Relaxed structures: HfZrCN

One point defect at a time was put into HfZrCN: C-on-N antisite; Zr vacancy; H interstitial. The perfect cell has 28 atoms. Its lattice was held, and the atoms relaxed.

HfZrCN (R3m), relaxed in LDA (VASP):
{"group": "R3m", "cell": {"a": 3.223, "c": 15.801}, "sites": [["C", "3a", 0, 0, 0.7483], ["Hf", "3a", 0, 0, 0.0006], ["N", "3a", 0, 0, 0.2519], ["Zr", "3a", 0, 0, 0.4992]]}

A neutral C-on-N antisite in HfZrCN (R3m), 28-atom cell, relaxed in LDA (VASP):
{"group": "R3", "cell": {"a": 8.527, "c": 15.801}, "sites": [["C", "3a", 0, 0, 0.251], ["C", "3a", 0, 0, 0.7484], ["C", "9b", 0.0486, 0.8101, 0.4153], ["C", "9b", 0.1433, 0.4281, 0.7483], ["Hf", "3a", 0, 0, 0.0007], ["Hf", "9b", 0.0476, 0.8096, 0.6673], ["Hf", "9b", 0.1432, 0.4283, 0.0001], ["N", "9b", 0.0468, 0.8101, 0.9187], ["N", "9b", 0.1433, 0.43, 0.2518], ["Zr", "3a", 0, 0, 0.499], ["Zr", "9b", 0.0482, 0.81, 0.1664], ["Zr", "9b", 0.1429, 0.4286, 0.4992]]}

A neutral Zr vacancy in HfZrCN (R3m), 28-atom cell, relaxed in LDA (VASP):
{"group": "R3", "cell": {"a": 8.527, "c": 15.801}, "sites": [["C", "3a", 0, 0, 0.1761], ["C", "9b", 0.0505, 0.8009, 0.8417], ["C", "9b", 0.1413, 0.4294, 0.1775], ["Hf", "3a", 0, 0, 0.4287], ["Hf", "9b", 0.0484, 0.815, 0.0915], ["Hf", "9b", 0.1477, 0.4331, 0.4321], ["N", "3a", 0, 0, 0.6826], ["N", "9b", 0.0441, 0.8067, 0.3459], ["N", "9b", 0.1315, 0.4148, 0.6842], ["Zr", "9b", 0.0502, 0.8055, 0.5945], ["Zr", "9b", 0.14, 0.4229, 0.9275]]}

A neutral H interstitial in HfZrCN (R3m), 28-atom cell, relaxed in LDA (VASP):
29
Lattice="-3.2228 3.7214 5.2669 -4.8342 -0.9303 -5.2669 -1.6114 -4.6517 5.2669" pbc="T T T"
C -4.811 -0.919 -1.286
Hf -4.814 -2.795 -0.017
Hf -6.423 0.002 -0.011
Hf -3.195 -0.046 0.064
N -4.813 -4.646 1.28
N -6.424 -1.854 1.279
N -3.19 -1.856 1.288
N -8.03 0.939 1.284
N -4.818 0.936 1.285
N -1.594 0.935 1.284
Zr -6.496 -3.723 2.599
Zr -3.123 -3.712 2.596
Zr -8.027 -0.921 2.637
Zr -4.821 -0.917 2.636
Zr -6.418 1.874 2.646
Zr -3.21 1.864 2.65
Zr -1.579 -0.926 2.652
H -4.807 -3.852 3.595
C -8.039 -2.784 3.97
C -4.813 -2.754 3.983
C -1.58 -2.787 3.974
C -6.42 0.004 3.974
C -3.2 0 3.97
C -4.813 2.801 3.977
Hf -9.641 -1.859 5.247
Hf -4.802 0.934 5.245
Hf -6.444 -1.858 5.256
Hf -3.19 -1.845 5.255
N -4.805 -0.927 6.539
